Computed properties of BiSbO2Se2 (Cmmm)

This crystal was derived from BiTaO2Se2 (Cmmm; itself made from NbO2 by substitution) by replacing Ta by Sb.

How was it computed?
PBE: plane-wave DFT, gave the structure
MACE-MPA-0: machine-learned potential, relaxed for itself

Computing times, on virtual CPUs of a shared Intel Xeon (Granite Rapids) server
Method | k-points | One run
PBE | 6×6×12 | 1.7 min on 1 CPU
r2SCAN | 6×6×12 | 2.1 min on 2 CPUs
HSE03 | 4×4×7 | 98 s on 4 CPUs
MACE-MPA-0 | n/a | under 1 s on 1 CPU
One run is the wall time to compute the 6-atom cell from scratch, at fixed geometry with those k-points, plus any analysis of its bands, orbitals and charges, which differs between methods.

A machine-learned potential finds that this structure, once disturbed, distorts and gains at least 89 meV per atom. The density of states is a broadened average over interpolated bands, and can be 20% or more from the value at the Fermi level itself.

Where are the atoms?
The crystal is orthorhombic (Cmmm). Its primitive cell in JSON:
{"lattice_angstrom": [[5.4065, -3.7266, 0.0], [5.4065, 3.7266, 0.0], [0.0, 0.0, 3.2238]], "species": ["O", "O", "Se", "Se", "Sb", "Bi"], "fractional": [[0.3153, 0.6847, 0.0], [0.6847, 0.3153, 0.0], [0.7545, 0.7545, 0.5], [0.2455, 0.2455, 0.5], [0.5, 0.5, 0.5], [0.0, 0.0, 0.0]]}

What is known of its stability?
At 0 K, MACE-MPA-0 finds it unstable, with imaginary vibration at the zone centre (down to 60i cm⁻¹).

What does the calculation predict?
Property | Method and value
Formation energy (eV/atom) | PBE gives −0.450
Volume per atom (Å³) | PBE gives 21.65, MACE-MPA-0 gives 21.71
Density of states at E_F (states/eV per atom) | PBE gives 0.48

It has no band gap in PBE.